Relaxed structures: AgCu2Al

A uniaxial stress strained AgCu2Al along [010]. Positive strain is tensile. Indices refer to the conventional cell of the ordered crystal (Pm). The atoms and the rest of the lattice relaxed, so that the only stress is the imposed one.

AgCu2Al (Pm), relaxed in PBEsol (VASP):
{"group": "Pm", "cell": {"a": 4.507, "b": 2.776, "c": 8.905, "beta": 101.73}, "sites": [["Ag", "1a", 0.2365, 0, 0.7442], ["Ag", "1b", 0.2665, 0.5, 0.2496], ["Al", "1a", 0.7741, 0, 0.2661], ["Al", "1b", 0.4926, 0.5, 0.9912], ["Cu", "1a", 0.5183, 0, 0.5104], ["Cu", "1a", 0.9736, 0, 0.9937], ["Cu", "1b", 0.7424, 0.5, 0.7468], ["Cu", "1b", 0.996, 0.5, 0.4979]]}

AgCu2Al (Pm), -1.2% uniaxial strain along [010], relaxed in r2SCAN (VASP):
{"group": "Pm", "cell": {"a": 4.578, "b": 2.746, "c": 8.93, "beta": 100.69}, "sites": [["Ag", "1a", 0.2369, 0, 0.7444], ["Ag", "1b", 0.2649, 0.5, 0.2506], ["Al", "1a", 0.771, 0, 0.2643], ["Al", "1b", 0.4992, 0.5, 0.9927], ["Cu", "1a", 0.5186, 0, 0.5105], ["Cu", "1a", 0.9767, 0, 0.9936], ["Cu", "1b", 0.7419, 0.5, 0.7465], ["Cu", "1b", 0.9908, 0.5, 0.4973]]}

AgCu2Al (Pm), -1.2% uniaxial strain along [010], relaxed in PBEsol (VASP):
{"group": "Pm", "cell": {"a": 4.54, "b": 2.743, "c": 8.899, "beta": 100.92}, "sites": [["Ag", "1a", 0.2366, 0, 0.7446], ["Ag", "1b", 0.2652, 0.5, 0.2498], ["Al", "1a", 0.7724, 0, 0.2659], ["Al", "1b", 0.4951, 0.5, 0.9915], ["Cu", "1a", 0.518, 0, 0.5101], ["Cu", "1a", 0.975, 0, 0.9938], ["Cu", "1b", 0.7421, 0.5, 0.7461], ["Cu", "1b", 0.9956, 0.5, 0.4982]]}

AgCu2Al (Pm), +1.2% uniaxial strain along [010], relaxed in r2SCAN (VASP):
{"group": "Pm", "cell": {"a": 4.505, "b": 2.813, "c": 8.957, "beta": 102.73}, "sites": [["Ag", "1a", 0.2358, 0, 0.7435], ["Ag", "1b", 0.269, 0.5, 0.2506], ["Al", "1a", 0.7753, 0, 0.2641], ["Al", "1b", 0.4926, 0.5, 0.9923], ["Cu", "1a", 0.5201, 0, 0.5117], ["Cu", "1a", 0.9728, 0, 0.9934], ["Cu", "1b", 0.7426, 0.5, 0.7485], ["Cu", "1b", 0.9918, 0.5, 0.4959]]}

AgCu2Al (Pm), +1.2% uniaxial strain along [010], relaxed in PBEsol (VASP):
{"group": "Pm", "cell": {"a": 4.474, "b": 2.809, "c": 8.911, "beta": 102.6}, "sites": [["Ag", "1a", 0.2364, 0, 0.7439], ["Ag", "1b", 0.2683, 0.5, 0.2496], ["Al", "1a", 0.7763, 0, 0.2662], ["Al", "1b", 0.4894, 0.5, 0.991], ["Cu", "1a", 0.5189, 0, 0.5107], ["Cu", "1a", 0.9715, 0, 0.9936], ["Cu", "1b", 0.7429, 0.5, 0.7475], ["Cu", "1b", 0.9963, 0.5, 0.4975]]}

AgCu2Al (Pm), +2.4% uniaxial strain along [010], relaxed in r2SCAN (VASP):
{"group": "Pm", "cell": {"a": 4.469, "b": 2.846, "c": 8.972, "beta": 103.94}, "sites": [["Ag", "1a", 0.2323, 0, 0.7422], ["Ag", "1b", 0.2741, 0.5, 0.2518], ["Al", "1a", 0.779, 0, 0.2624], ["Al", "1b", 0.4873, 0.5, 0.9917], ["Cu", "1a", 0.5236, 0, 0.5134], ["Cu", "1a", 0.9704, 0, 0.9941], ["Cu", "1b", 0.7415, 0.5, 0.7505], ["Cu", "1b", 0.9918, 0.5, 0.4938]]}

AgCu2Al (Pm), +2.4% uniaxial strain along [010], relaxed in PBEsol (VASP):
{"group": "Pm", "cell": {"a": 4.44, "b": 2.842, "c": 8.919, "beta": 103.67}, "sites": [["Ag", "1a", 0.2335, 0, 0.7432], ["Ag", "1b", 0.2728, 0.5, 0.2502], ["Al", "1a", 0.7802, 0, 0.2651], ["Al", "1b", 0.4855, 0.5, 0.9907], ["Cu", "1a", 0.5206, 0, 0.5116], ["Cu", "1a", 0.9693, 0, 0.9941], ["Cu", "1b", 0.7414, 0.5, 0.7489], ["Cu", "1b", 0.9966, 0.5, 0.4962]]}

AgCu2Al (Pm), +2.4% uniaxial strain along [010], other dimensions held, relaxed in r2SCAN (VASP):
{"group": "Pm", "cell": {"a": 4.543, "b": 2.846, "c": 8.942, "beta": 101.64}, "sites": [["Ag", "1a", 0.2377, 0, 0.7436], ["Ag", "1b", 0.2668, 0.5, 0.2507], ["Al", "1a", 0.7732, 0, 0.2645], ["Al", "1b", 0.4944, 0.5, 0.9918], ["Cu", "1a", 0.5213, 0, 0.5109], ["Cu", "1a", 0.9726, 0, 0.9939], ["Cu", "1b", 0.7443, 0.5, 0.7477], ["Cu", "1b", 0.9896, 0.5, 0.497]]}

AgCu2Al (Pm), +2.4% uniaxial strain along [010], other dimensions held, relaxed in PBEsol (VASP):
{"group": "Pm", "cell": {"a": 4.508, "b": 2.842, "c": 8.905, "beta": 101.72}, "sites": [["Ag", "1a", 0.2371, 0, 0.744], ["Ag", "1b", 0.2682, 0.5, 0.2498], ["Al", "1a", 0.7763, 0, 0.2665], ["Al", "1b", 0.491, 0.5, 0.9903], ["Cu", "1a", 0.5186, 0, 0.5101], ["Cu", "1a", 0.9715, 0, 0.9943], ["Cu", "1b", 0.7436, 0.5, 0.7467], ["Cu", "1b", 0.9939, 0.5, 0.4983]]}
